Computed properties of CeIrAl4Ge2 (P4/mmm)

CeIrAl4Ge2 was built from CeIrAl4Si2 (P4/mmm) by replacing Si by Ge.

VASP relaxed the cell in PBEsol, with PBE PAW potentials (Al, Ge_d, Ce, Ir), a 500 eV cutoff, Gaussian smearing of 0.1 eV. A copy was also relaxed with the machine-learned potential PET-OMat-S, r2SCAN (our DFT code) and mBEEF (VASP).

Computing times, on virtual CPUs of a shared AMD EPYC server
Method | k-points | One run
PBEsol (VASP) | 9×9×5 | not given
r2SCAN (our DFT code) | 9×9×5 | 2.5 min on 1 CPU
mBEEF (VASP) | 9×9×5 | not given
PET-OMat-S | n/a | under 1 s on 1 CPU
One run is the wall time to compute the 8-atom cell from scratch, at fixed geometry with those k-points, plus any analysis of its bands, orbitals and charges, which differs between methods.

mBEEF is a meta-GGA that was fitted to molecules, solids and adsorption together. The density of states is a broadened average over interpolated bands, and can be 20% or more from the value at the Fermi level itself. Bulk CeIrAl4Ge2 was computed with parallel spins. At its relaxed geometry under PBEsol, the lower of two antiparallel starts ends within 15 meV per magnetic atom, so the true order is left open. A review of the runs doubts the density of states, as the average over energy may be far from the value at the Fermi level itself, and can even change the other way.

The crystal is tetragonal, P4/mmm (No. 123), with a = 4.258 Å, c = 8.006 Å. Its sites are Al 4i (0, 1/2, 0.334); Ge 2h (1/2, 1/2, 0.147); Ce 1a (0, 0, 0); Ir 1b (0, 0, 1/2).

Property | PBEsol | PET-OMat-S | r2SCAN | mBEEF
Formation energy (eV/atom) | −0.615 | −0.627 | −0.692 | n/a
Spin moment per atom (μB) | 0.07 | n/a | 0.14 | 0.16
Volume per atom (Å³) | 18.14 | 18.84 | 18.56 | n/a
Bulk modulus (GPa) | n/a | 92 | n/a | n/a
Density of states at E_F (states/eV per atom) | 1.14 | n/a | 0.70 | 0.72

It has no band gap in PBEsol, and the states at the Fermi level are mainly Ce f. PBEsol in our DFT code has no result, as its electronic state failed the program's own checks. rVV10 in our DFT code has no result, as its electronic state failed the program's own checks.

At 0 K, PET-OMat-S finds it unstable, with imaginary vibration in a supercell of 32 atoms (down to 32i cm⁻¹).